Computed properties of PbHfSe3 (Amm2)

This crystal was derived from BaHfSe3 (Amm2) by replacing Ba by Pb.

The geometry is from r2SCAN (VASP, 520 eV cutoff) under symmetry constraints. Values from the hybrid HSE06 (VASP) and PBEsol (VASP) follow a separate relaxation.

Computing times, on virtual CPUs of a shared Intel Xeon server
Method | k-points | One run
r2SCAN (VASP) | 5×5×5 | 94 s on 1 CPU
PBEsol (VASP) | 5×5×5 | 41 s on 1 CPU
TASK (VASP) | 5×5×5 | 86 s on 1 CPU
SCAN (VASP) | 5×5×5 | 3 min on 1 CPU
HSE06 (VASP) | 3×3×3 | 9.6 min on 2 CPUs
SCAN0 (VASP) | 3×3×3 | 3.3 min on 2 CPUs
One run is the wall time to compute the 5-atom cell from scratch, at fixed geometry with those k-points, plus any analysis of its bands, orbitals and charges, which differs between methods. Semilocal runs correct the energies, forces and stresses of HSE06 (VASP) for a coarse k-mesh, and a single run's time leaves them out.

An atom moved by 0.8 Å as the cell relaxed, so its bonds may not be those that it was built with. A machine-learned potential finds that this structure, once disturbed, distorts and gains at least 96 meV per atom. Spin-orbit coupling is left out of the properties listed below, though the crystal holds Pb. Optical values are for the mean permittivity over polarisations, from direct transitions, broadened by 0.1 eV or more, and lack excitons, local fields and phonons. They have a k-mesh of their own (12×12×12), which can leave them a few per cent off. For HSE06 they come from its own bands, often on a coarser mesh. The onset of absorption is not the band gap. In tests on known crystals, it was typically 23% too low in PBEsol and 8% too low in r2SCAN, but 9% too high with the hybrid HSE06. In tests on transparent crystals, the index at 589 nm was typically 11% too high in PBEsol and 6% too high in r2SCAN, and 3 or 4% off with the hybrid HSE06. The HSE06 k-mesh is coarse, which can put its gap about 0.05 eV off.

{"space_group": "Amm2 (No. 38)", "abc_angstrom": [5.203, 7.316, 7.61], "angles": [90, 90, 90], "sites": [["Se", "2a", 0, 0, 0.4691], ["Se", "4e", 0.5, 0.2337, 0.2052], ["Pb", "2a", 0, 0, 0.0993], ["Hf", "2b", 0.5, 0, 0.4873]]}

Property | r2SCAN | HSE06 | PBEsol
Band gap (eV) | 0.43 | 0.62 | 0.00
Formation energy (eV/atom) | −1.003 | −0.960 | −0.801
Volume per atom (Å³) | 28.97 | 28.80 | 28.22
Onset of strong absorption (10 per μm), in eV | 1.92 | 2.17 | n/a
Reflectance at 589 nm (%) | 43.5 | 37.0 | 47.8
Refractive index at 589 nm | 4.55 | 4.08 | 4.30

In r2SCAN the valence edge is mainly Se p; the conduction edge is mainly Hf d. SCAN0 typically makes a semiconductor's gap 0.7 eV too wide. The hybrid SCAN0 in the program VASP disagrees on the band gap, giving 1.62 eV. TASK in the program VASP disagrees on the band gap, giving 0.92 eV.

At 0 K, PBEsol finds it unstable, with imaginary vibration at the zone centre (down to 31i cm⁻¹).